Crystal record: KEuF3 (Pm-3m)

KEuF3 was derived from CsEuF3 (Pm-3m) by replacing Cs by K.

Method
We optimised the atoms and lattice with plane-wave PBEsol in VASP, keeping the symmetry. We then ran PBEsol+D3(BJ)+U+SOC (VASP; U = 6 eV on Eu f) on the result.

Computing times, on virtual CPUs of a shared AMD EPYC server
Method | k-points | One run
PBEsol (VASP) | 8×8×8 | 2 min on 4 CPUs
PBEsol+D3(BJ)+U+SOC (VASP) | 8×8×8 | 28 min on 8 CPUs
r2SCAN (VASP) | 8×8×8 | 2.1 min on 8 CPUs
SCAN+rVV10 (VASP) | 8×8×8 | 3.4 min on 16 CPUs
HSE06 (VASP) | 8×8×8 | 41 min on 16 CPUs
One run is the wall time to compute the 5-atom cell from scratch, at fixed geometry with those k-points, plus any analysis of its bands, orbitals and charges, which differs between methods. HSE06 (VASP) takes its exact exchange from every second k-point along each axis.

A machine-learned potential finds that this structure, once disturbed, distorts and gains at least 52 meV per atom. PBEsol often misses the gap of magnetic compounds like this one. PBEsol: Without U the 4f levels lie too near the Fermi level. PBEsol+D3(BJ)+U+SOC: An open 4f shell can settle in one of several states; the spins' axis needn't be the easy one; the orbital moments and any gap depend on which of an open shell's states the run finds, which needn't be the lowest. Bulk KEuF3 was computed with parallel spins. At its relaxed geometry under PBEsol, one antiparallel start ends within 15 meV per magnetic atom, so the true order is left open.

Structure
data_KEuF3
_symmetry_space_group_name_H-M 'Pm-3m'
_symmetry_Int_Tables_number 221
_cell_length_a 4.682
_cell_length_b 4.682
_cell_length_c 4.682
_cell_angle_alpha 90
_cell_angle_beta 90
_cell_angle_gamma 90
loop_
_atom_site_label
_atom_site_fract_x
_atom_site_fract_y
_atom_site_fract_z
F1 0 0.5 0.5
K1 0 0 0
Eu1 0.5 0.5 0.5

Stability
At 0 K, r2SCAN in the program VASP finds it unstable, with imaginary vibration at the zone centre (down to 102i cm⁻¹).

Properties
Property | Method and value
Formation energy (eV/atom) | PBEsol gives −3.259
Spin moment per atom (μB) | PBEsol gives 1.37, PBEsol+D3(BJ)+U+SOC gives 1.39
Volume per atom (Å³) | PBEsol gives 20.53
Bulk modulus (GPa) | PBEsol gives 48

It has no band gap in PBEsol, and the states at the Fermi level are mainly Eu f.